YScAl4 (F-43m)

The starting structure is a calculated one from the Alexandria database (agm003204349).

Method
Structure relaxed by r2SCAN in our DFT code. Relaxed separately: the hybrid HSE06 (our DFT code).

Computing times, on virtual CPUs of a shared AMD EPYC server
Method | k-points | One run
r2SCAN (our DFT code) | 8×8×8 | 18 s on 1 CPU
r2SCAN+D3(BJ) (our DFT code) | 8×8×8 | 18 s on 1 CPU
HISS (our DFT code) | 7×7×7 | 29 s on 4 CPUs
HSE06 (our DFT code) | 7×7×7 | 26 s on 4 CPUs
One run is the wall time to compute the 6-atom cell from scratch, at fixed geometry with those k-points, plus any analysis of its bands, orbitals and charges, which differs between methods.

The plasma energy is the unscreened one, from the bands' slopes on the Fermi surface, which was sampled on a fine grid of its own, and not on the k-mesh. It is not the plasmon's energy, which is shifted by transitions between bands. Among metals that have been measured, Drude fits to optical data mostly come within 10% of such values for simple and noble metals. They are up to about 40% lower for transition metals and their compounds, and lower still for strongly correlated ones. The resistivity is only the part that phonons cause in a perfect, ordered crystal, by the Boltzmann equation with harmonic phonons and no thermal expansion. ABINIT's is scaled to our DFT code's PBEsol plasma energy. In tests, half of 74 compounds measured 1.1 to 2 times r2SCAN's value, or 1.2 to 2.1 times PBEsol's, in part from their defects. A quarter measured more, carbides often several times as much, and a few about a third less than was computed. HSE06 tends to make a metal's bands too wide and its moments too large, so a GGA is often nearer to measurement.

Structure
The crystal is cubic (F-43m). Its primitive cell in fractional coordinates:
a, b, c = 5.453, 5.453, 5.453 Å; α, β, γ = 60°, 60°, 60°
Al 0.3752 0.8743 0.3752
Al 0.3752 0.3752 0.8743
Al 0.3752 0.3752 0.3752
Al 0.8743 0.3752 0.3752
Sc 0.75 0.75 0.75
Y 0 0 0

Properties
Method | Formation energy (eV/atom) | Volume per atom (Å³) | Resistivity from phonons at 300 K (mean over directions), in μΩ cm | Drude plasma energy (mean over directions), in eV
r2SCAN | −0.560 | 19.11 | 22.5 | 3.86
HSE06 | −0.560 | 19.19 | n/a | n/a

It has no band gap in r2SCAN, and the states at the Fermi level are mainly Al p, Sc d and Y d. It has none in HISS or HSE06 either.

Stability
At 0 K, r2SCAN finds no imaginary vibration in a supercell of 48 atoms.